Relaxed structures: Ba2InTe4

Films of Ba2InTe4 were cut with (001) or (100) faces. Each has the bulk's composition, and bare surfaces. Indices refer to the conventional cell of the ordered crystal (P21/m). The in-plane lattice was held at the bulk's, and all atoms relaxed.

Ba2InTe4 (P21/m), relaxed in r2SCAN+SOC:
{"group": "P2_1/m", "cell": {"a": 8.363, "b": 6.85, "c": 9.959, "beta": 107.43}, "sites": [["Ba", "2e", 0.2373, 0.75, 0.4364], ["Ba", "2e", 0.2506, 0.75, 0.9354], ["In", "2e", 0.2361, 0.25, 0.1844], ["Te", "2e", 0.077, 0.25, 0.3896], ["Te", "2e", 0.0799, 0.25, 0.8996], ["Te", "4f", 0.4905, 0.0146, 0.7429]]}

The (001) surface of Ba2InTe4 (P21/m), 9.3 Å film, relaxed in r2SCAN:
14
Lattice="8.3741 0 0 0 6.8361 0 0 0 21.143" pbc="T T F"
Ba 4.698 1.709 6.839
Te 5.876 5.127 6.78
Te 1.875 0.123 8.12
Te 1.875 3.295 8.12
In 3.913 5.127 8.711
Te 6.353 1.709 9.707
Ba 7.705 5.127 9.887
Ba 3.019 1.709 11.256
Te 4.371 5.127 11.436
In 6.811 1.709 12.432
Te 0.475 3.541 13.022
Te 0.475 6.713 13.022
Ba 6.026 5.127 14.304
Te 4.848 1.709 14.363

The (001) surface of Ba2InTe4 (P21/m), 9.3 Å film, relaxed in PBEsol:
14
Lattice="8.1958 0 0 0 6.6836 0 0 0 21.143" pbc="T T F"
Te 5.837 5.013 6.824
Ba 4.588 1.671 6.861
Te 1.813 0.109 8.134
Te 1.813 3.233 8.134
In 3.885 5.013 8.742
Te 6.224 1.671 9.677
Ba 7.557 5.013 9.942
Ba 2.938 1.671 11.2
Te 4.271 5.013 11.466
In 6.61 1.671 12.401
Te 0.487 3.45 13.009
Te 0.487 6.575 13.009
Te 4.658 1.671 14.319
Ba 5.908 5.013 14.282

The (001) surface of Ba2InTe4 (P21/m), 9.3 Å film, relaxed in r2SCAN+SOC:
14
Lattice="8.3638 0 0 0 6.8489 0 0 0 21.143" pbc="T T F"
Ba 4.692 1.712 6.842
Te 5.87 5.137 6.776
Te 1.868 0.124 8.12
Te 1.868 3.3 8.12
In 3.905 5.137 8.707
Te 6.349 1.712 9.708
Ba 7.693 5.137 9.888
Ba 3.018 1.712 11.255
Te 4.362 5.137 11.435
In 6.806 1.712 12.436
Te 0.479 3.548 13.023
Te 0.479 6.725 13.023
Ba 6.019 5.137 14.301
Te 4.84 1.712 14.367

The (100) surface of Ba2InTe4 (P21/m), 7.8 Å film, relaxed in r2SCAN:
14
Lattice="6.8361 0 0 0 9.9644 0 0 0 19.6303" pbc="T T F"
Te 1.709 3.629 6.146
Te 1.709 8.646 7.296
In 1.709 1.383 7.61
Ba 5.127 3.736 7.593
Ba 5.127 8.698 8.602
Te 0.086 5.853 9.727
Te 3.332 5.853 9.727
Te 3.504 1.602 9.904
Te 6.75 1.602 9.904
Ba 1.709 8.721 11.028
Ba 1.709 3.719 12.038
In 5.127 6.072 12.021
Te 5.127 8.773 12.335
Te 5.127 3.826 13.484

The (100) surface of Ba2InTe4 (P21/m), 7.8 Å film, relaxed in PBEsol:
14
Lattice="6.6836 0 0 0 9.7974 0 0 0 19.6303" pbc="T T F"
Te 1.671 3.643 6.236
Te 1.671 8.456 7.373
In 1.671 1.36 7.637
Ba 5.013 3.645 7.624
Ba 5.013 8.564 8.62
Te 0.082 5.749 9.687
Te 3.26 5.749 9.687
Te 3.423 1.581 9.943
Te 6.602 1.581 9.943
Ba 1.671 8.563 11.01
Ba 1.671 3.685 12.006
In 5.013 5.97 11.994
Te 5.013 8.672 12.258
Te 5.013 3.687 13.395

The (100) surface of Ba2InTe4 (P21/m), 7.8 Å film, relaxed in r2SCAN+SOC:
14
Lattice="6.8489 0 0 0 9.959 0 0 0 19.6303" pbc="T T F"
Te 1.712 3.638 6.155
Te 1.712 8.64 7.296
In 1.712 1.384 7.613
Ba 5.137 3.73 7.602
Ba 5.137 8.695 8.601
Te 0.084 5.854 9.724
Te 3.34 5.854 9.724
Te 3.509 1.597 9.906
Te 6.764 1.597 9.906
Ba 1.712 8.715 11.029
Ba 1.712 3.721 12.028
In 5.137 6.067 12.018
Te 5.137 8.77 12.335
Te 5.137 3.813 13.475
